Mn5Fe3Co4Si4 (P-43m)

This crystal was modelled from Mn2CoGe (F-43m) by replacing Ge by Si, then replacing 37.5% of the Mn by Fe in an ordered pattern.

The geometry is from PBEsol (VASP, 500 eV cutoff) under symmetry constraints. Values from the machine-learned potential PET-OMat-S follow a separate relaxation.

Computing times, on virtual CPUs of a shared Intel Xeon server
Method | k-points | One run
PBEsol (VASP) | 5×5×5 | not given
PET-OMat-S | n/a | under 1 s on 1 CPU
PBEsol+DMFT (w2dynamics) | 8×8×8 | 16 min on 16 CPUs
One run is the wall time to compute the 16-atom cell from scratch, at fixed geometry with those k-points, plus any analysis of its bands, orbitals and charges, which differs between methods. DMFT's k-points and times are for primitive cells, which can have fewer atoms, and one run covers its bands and all the iterations of its loop.

The formation energy's elemental references include antiferromagnetic fcc Mn. The spins were started parallel, and another order may lie lower.

data_Mn5Fe3Co4Si4
_symmetry_space_group_name_H-M 'P-43m'
_symmetry_Int_Tables_number 215
_cell_length_a 5.541
_cell_length_b 5.541
_cell_length_c 5.541
_cell_angle_alpha 90
_cell_angle_beta 90
_cell_angle_gamma 90
loop_
_atom_site_label
_atom_site_fract_x
_atom_site_fract_y
_atom_site_fract_z
Fe1 0 0 0.5
Mn1 0.5 0.5 0.5
Mn2 0.2516 0.2516 0.7484
Co1 0 0.5 0.5
Co2 0 0 0
Si1 0.2467 0.2467 0.2467

Formation energy (eV/atom): PET-OMat-S gives −0.410
Volume per atom (Å³): PET-OMat-S gives 11.01
Bulk modulus (GPa): PET-OMat-S gives 231

Dynamical mean-field theory (PBEsol+DMFT in w2dynamics; U = 7.3 eV and J = 0.88 eV on Co d; U = 6.6 eV and J = 0.82 eV on Fe d; U = 6 eV and J = 0.76 eV on Mn d) describes the paramagnet at 600 K. Such results depend on U and J. The paramagnet is a bad metal, in which d electrons of Mn scatter too strongly to form quasiparticles, so it has no mass enhancement. It has unscreened d moments of up to 2.9 μB.

At 0 K, PET-OMat-S finds no imaginary vibration at the zone centre. Its PBEsol energy of mixing from Mn2CoSi and Fe2CoSi in the F-43m structure is −21 meV/atom.